Sr3V2ReO9 (C2)

The starting structure is that of Ba3In2MoO9 (P-3m1), with In replaced by V, Mo replaced by Re, and Ba replaced by Sr.

VASP relaxed the atoms and the lattice in PBE+U, with PBE PAW potentials (O, V_pv, Sr_sv, Re), a 520 eV cutoff, Gaussian smearing of 0.05 eV, U = 3.25 eV on V d and 5×5×3 k-points along the computed cell's own vectors. r2SCAN was run once at that geometry, with no U, from the same starting spins. The spins are collinear and spin–orbit coupling is left out, so no moment has an orbital part. An atom's moment is the part within a sphere round it, so the atoms' moments needn't add up to the cell's. In a test, such moments on V to Ni lay typically 0.2 to 0.4 μB from measured ordered moments. In a test, a search of spin orders like the one below ended with antiparallel spins for three in four known antiferromagnets, and with parallel ones for seven in eight ferromagnets.

Computing times, on virtual CPUs of a shared Intel Xeon server
Method | k-points | Work | Runs | Total CPU time
PBE+U (VASP) | 5×5×3 | 1 cell of 15 atoms, relaxed | 22 | 11 h
r2SCAN (VASP) | 5×5×3 | 1 cell of 15 atoms, fixed geometry | 1 | 3.9 h
A total includes any relaxation, mostly from another method's geometry, and further runs for band edges, spin states, other properties or references, whose cells and meshes can differ.

In a metal, r2SCAN tends to overstate moments. The PBE+U formation energy is against the pure elements, each relaxed by the same method but with no U on V. It includes the fitted corrections of Wang et al. (2021) that the Materials Project uses: −0.687 eV for each O and −1.700 eV for each V. In a test on known compounds, such values lay typically 0.05 eV per atom from measured enthalpies, and over 0.18 in one case of ten. It doesn't show whether the crystal is stable against other compounds.

The crystal is monoclinic (C2). Its 15-atom cell in JSON:
{"lattice_angstrom": [[5.6078, 0.013, 0.0147], [-2.7926, 4.863, -0.0147], [0.018, -0.0104, 6.8939]], "species": ["O", "O", "O", "O", "O", "O", "O", "O", "O", "V", "V", "Sr", "Sr", "Sr", "Re"], "fractional": [[0.6735, 0.8305, 0.8351], [0.3169, 0.1594, 0.1618], [0.0075, 0.5061, 0.5002], [0.5072, 0.0063, 0.4956], [0.1605, 0.3157, 0.834], [0.8317, 0.6723, 0.1607], [0.5081, 0.5069, 0.4979], [0.1667, 0.8298, 0.8401], [0.831, 0.1655, 0.1557], [0.6638, 0.3309, 0.3336], [0.3321, 0.6626, 0.6622], [0.9974, 0.9962, 0.4979], [0.6683, 0.3304, 0.8093], [0.3316, 0.6671, 0.1865], [0.9986, 0.9974, 0.9979]]}

Spin moments in μB, in the same order of atoms:
PBE+U: 0.01 −0.03 0.02 −0.02 0.03 −0.01 0.00 0.02 −0.02 1.70 −1.70 0.00 0.00 0.00 0.00
r2SCAN: 0.02 −0.03 0.02 −0.02 0.03 −0.02 0.00 0.03 −0.03 1.50 −1.50 0.00 0.00 0.00 0.00

Net spin moment of the 15-atom cell: PBE+U gives 0.00 μB, r2SCAN gives 0.00 μB
Formation energy: PBE+U gives −2.804 eV/atom
Volume: PBE+U gives 12.55 Å³ per atom

In PBE+U the state given has antiparallel spins that cancel, and no gap or one of under 0.1 eV. Its spins started with sizes of 3 μB on V and 1 μB on Re. The crystal was first relaxed from a start with parallel spins, and two other patterns of signs were then tried at that geometry. The lower lay 22 meV per atom of Re or V below the first state, so it was relaxed in its turn and was taken further. The first had antiparallel spins that don't cancel, with a net moment of 2.53 μB for this cell. An order that wasn't tried may lie lower. While the symmetry was kept, the lowest of these states had partly filled d levels and no gap. So it was relaxed again with no symmetry, which lets the d orbitals fill otherwise. That lowered it by 32 meV per atom, and gave the structure and values here. The orders weren't compared again. Any distortions of under 0.02 Å were then averaged out. The crystal started in the space group P-3m1 and ended in C2. That change may belong to this one state at 0 K, and need not be seen in a sample.